Relaxed structures: InO

In InO, every In atom was replaced by Al, Ga or Tl. Each began in the structure of InO, and the atoms and the lattice relaxed within its symmetry.

InO (I4/mmm), relaxed in LDA (Quantum ESPRESSO):
{"group": "I4/mmm", "cell": {"a": 3.855, "c": 9.376}, "sites": [["In", "4e", 0, 0, 0.1445], ["O", "4d", 0, 0.5, 0.25]]}

InO (I4/mmm), relaxed in optB88-vdW (SIESTA):
{"group": "I4/mmm", "cell": {"a": 3.992, "c": 9.643}, "sites": [["In", "4e", 0, 0, 0.1447], ["O", "4d", 0, 0.5, 0.25]]}

AlO (I4/mmm), relaxed in LDA (Quantum ESPRESSO):
{"group": "I4/mmm", "cell": {"a": 3.488, "c": 8.251}, "sites": [["Al", "4e", 0, 0, 0.1556], ["O", "4d", 0, 0.5, 0.25]]}

AlO (I4/mmm), relaxed in optB88-vdW (SIESTA):
{"group": "I4/mmm", "cell": {"a": 3.563, "c": 8.407}, "sites": [["Al", "4e", 0, 0, 0.1537], ["O", "4d", 0, 0.5, 0.25]]}

GaO (I4/mmm), relaxed in r2SCAN (VASP):
{"group": "I4/mmm", "cell": {"a": 3.633, "c": 8.296}, "sites": [["Ga", "4e", 0, 0, 0.1463], ["O", "4d", 0, 0.5, 0.25]]}

GaO (I4/mmm), relaxed in PBEsol (VASP):
{"group": "I4/mmm", "cell": {"a": 3.633, "c": 8.308}, "sites": [["Ga", "4e", 0, 0, 0.1457], ["O", "4d", 0, 0.5, 0.25]]}

GaO (I4/mmm), relaxed in LDA (Quantum ESPRESSO):
{"group": "I4/mmm", "cell": {"a": 3.595, "c": 8.225}, "sites": [["Ga", "4e", 0, 0, 0.1454], ["O", "4d", 0, 0.5, 0.25]]}

GaO (I4/mmm), relaxed in optB88-vdW (SIESTA):
{"group": "I4/mmm", "cell": {"a": 3.692, "c": 8.456}, "sites": [["Ga", "4e", 0, 0, 0.1447], ["O", "4d", 0, 0.5, 0.25]]}

TlO (I4/mmm), relaxed in r2SCAN (VASP):
{"group": "I4/mmm", "cell": {"a": 4.064, "c": 9.83}, "sites": [["O", "4d", 0, 0.5, 0.25], ["Tl", "4e", 0, 0, 0.1415]]}

TlO (I4/mmm), relaxed in PBEsol (VASP):
{"group": "I4/mmm", "cell": {"a": 4.06, "c": 9.786}, "sites": [["O", "4d", 0, 0.5, 0.25], ["Tl", "4e", 0, 0, 0.1418]]}

TlO (I4/mmm), relaxed in LDA (Quantum ESPRESSO):
{"group": "I4/mmm", "cell": {"a": 3.994, "c": 9.69}, "sites": [["O", "4d", 0, 0.5, 0.25], ["Tl", "4e", 0, 0, 0.1407]]}

TlO (I4/mmm), relaxed in optB88-vdW (SIESTA):
{"group": "I4/mmm", "cell": {"a": 4.168, "c": 10.017}, "sites": [["O", "4d", 0, 0.5, 0.25], ["Tl", "4e", 0, 0, 0.1431]]}

TlO (I4/mmm), held on the lattice of InO, relaxed in r2SCAN (VASP):
{"group": "I4/mmm", "cell": {"a": 3.923, "c": 9.513}, "sites": [["O", "4d", 0, 0.5, 0.25], ["Tl", "4e", 0, 0, 0.1381]]}

TlO (I4/mmm), held on the lattice of InO, relaxed in PBEsol (VASP):
{"group": "I4/mmm", "cell": {"a": 3.916, "c": 9.479}, "sites": [["O", "4d", 0, 0.5, 0.25], ["Tl", "4e", 0, 0, 0.1382]]}

TlO (I4/mmm), held on the lattice of InO, relaxed in LDA (Quantum ESPRESSO):
{"group": "I4/mmm", "cell": {"a": 3.856, "c": 9.377}, "sites": [["O", "4d", 0, 0.5, 0.25], ["Tl", "4e", 0, 0, 0.1373]]}

TlO (I4/mmm), held on the lattice of InO, relaxed in optB88-vdW (SIESTA):
{"group": "I4/mmm", "cell": {"a": 3.992, "c": 9.643}, "sites": [["O", "4d", 0, 0.5, 0.25], ["Tl", "4e", 0, 0, 0.1386]]}
